Crystal record: SrLaPd4Ge4 (P4/mmm)

This crystal was modelled from LaPd2Ge2 (I4/mmm) by making a 1 + 1 superlattice of La and Sr (100) planes (on the ordered crystal's own axes).

How was it computed?
We optimised the atoms and lattice with plane-wave r2SCAN in our DFT code, keeping the symmetry. We then ran PBE+SOC (GPAW) on the result. For comparison we relaxed it with PBE (our DFT code) and the machine-learned potential PET-OMat-S.

Computing times, on virtual CPUs of a shared Intel Xeon (Granite Rapids) server
Method | k-points | One run
r2SCAN (our DFT code) | 7×7×3 | 35 s on 1 CPU
r2SCAN (VASP) | 7×7×3 | not given
PBE (our DFT code) | 7×7×3 | 18 s on 1 CPU
PBE+SOC (GPAW) | 7×7×3 | not given
LAK (VASP) | 7×7×3 | not given
PET-OMat-S | n/a | under 1 s on 1 CPU
One run is the wall time to compute the 10-atom cell from scratch, at fixed geometry with those k-points, plus any analysis of its bands, orbitals and charges, which differs between methods.

The density of states is a broadened average over interpolated bands, and can be 20% or more from the value at the Fermi level itself.

Where are the atoms?
The crystal is tetragonal (P4/mmm). Its primitive cell in POSCAR format:
SrLaPd4Ge4
1.0
-4.3854 0 0
0 0 -4.3854
0 -10.2344 0
Ge Pd Sr La
4 4 1 1
Direct
0 0 0.624
0.5 0.5 0.1285
0 0 0.376
0.5 0.5 0.8715
0.5 0 0.7491
0 0.5 0.2509
0.5 0 0.2509
0 0.5 0.7491
0 0 0
0.5 0.5 0.5

What is known of its stability?
At 0 K, PET-OMat-S finds no imaginary vibration in a supercell of 40 atoms.

What does the calculation predict?
Formation energy (eV/atom): r2SCAN gives −0.806, PBE gives −0.769, PET-OMat-S gives −0.778
Volume per atom (Å³): r2SCAN gives 19.68, PBE gives 20.12, PET-OMat-S gives 20.14
Bulk modulus (GPa): PET-OMat-S gives 84
Density of states within 0.4 eV of E_F (states/eV per atom): r2SCAN gives 0.55, PBE gives 0.60, PBE+SOC gives 0.60

It has no band gap in r2SCAN, and the states at the Fermi level are mainly Pd d and Ge p.